Crystal record: Sc3Te2S2 (C2/m)

The starting structure is a calculated one from the Alexandria database (agm003305248).

How was it computed?
The geometry is from r2SCAN (VASP, 450 eV cutoff) under symmetry constraints. Values from PBEsol (VASP) and the machine-learned potential MACE-MPA-0 follow a separate relaxation.

Computing times, on virtual CPUs of a shared Intel Xeon server
Method | k-points | One run
r2SCAN (VASP) | 10×10×5 | not given
r2SCAN (GPAW) | 10×10×5 | 17 min on 8 CPUs
PBEsol (VASP) | 10×10×5 | not given
MS0 (VASP) | 10×10×5 | not given
MACE-MPA-0 | n/a | under 1 s on 1 CPU
One run is the wall time to compute the 7-atom cell from scratch, at fixed geometry with those k-points, plus any analysis of its bands, orbitals and charges, which differs between methods.

The formation energy's elemental references include the S8 molecule. The density of states is a broadened average over interpolated bands, and can be 20% or more from the value at the Fermi level itself.

What does the calculation predict?
Property | Method and value
Formation energy (eV/atom) | r2SCAN gives −1.806, PBEsol gives −1.620, MACE-MPA-0 gives −1.573
Volume per atom (Å³) | r2SCAN gives 23.90, PBEsol gives 22.73, MACE-MPA-0 gives 24.03
Bulk modulus (GPa) | MACE-MPA-0 gives 50
Density of states at E_F (states/eV per atom) | r2SCAN gives 0.31, PBEsol gives 0.31

It has no band gap in r2SCAN, and the states at the Fermi level are mainly Sc d.

What is known of its stability?
At 0 K, MACE-MPA-0 finds no imaginary vibration in a supercell of 56 atoms.

Where are the atoms?
data_Sc3Te2S2
_symmetry_space_group_name_H-M 'C2/m'
_symmetry_Int_Tables_number 12
_cell_length_a 12.693
_cell_length_b 3.812
_cell_length_c 6.987
_cell_angle_alpha 90
_cell_angle_beta 98.28
_cell_angle_gamma 90
loop_
_atom_site_label
_atom_site_fract_x
_atom_site_fract_y
_atom_site_fract_z
S1 0.3714 0 0.099
Sc1 0 0 0
Sc2 0.7584 0 0.231
Te1 0.1198 0 0.3796